Relaxed structures: HfZrO4

In HfZrO4, every Zr atom was replaced by Ti, Ge or Pb. Each began in the structure of HfZrO4, and the atoms and the lattice relaxed within its symmetry.

HfPbO4 (P-4m2), unstable to distortion according to a learned potential, relaxed in PBE (VASP):
{"group": "P-4m2", "cell": {"a": 3.668, "c": 5.559}, "sites": [["Hf", "1a", 0, 0, 0], ["O", "2g", 0, 0.5, 0.1687], ["O", "2g", 0, 0.5, 0.7008], ["Pb", "1c", 0.5, 0.5, 0.5]]}

HfPbO4 (P-4m2), held on the lattice of HfZrO4, relaxed in PBE (VASP):
{"group": "P-4m2", "cell": {"a": 3.605, "c": 5.255}, "sites": [["Hf", "1a", 0, 0, 0], ["O", "2g", 0, 0.5, 0.1857], ["O", "2g", 0, 0.5, 0.7117], ["Pb", "1c", 0.5, 0.5, 0.5]]}
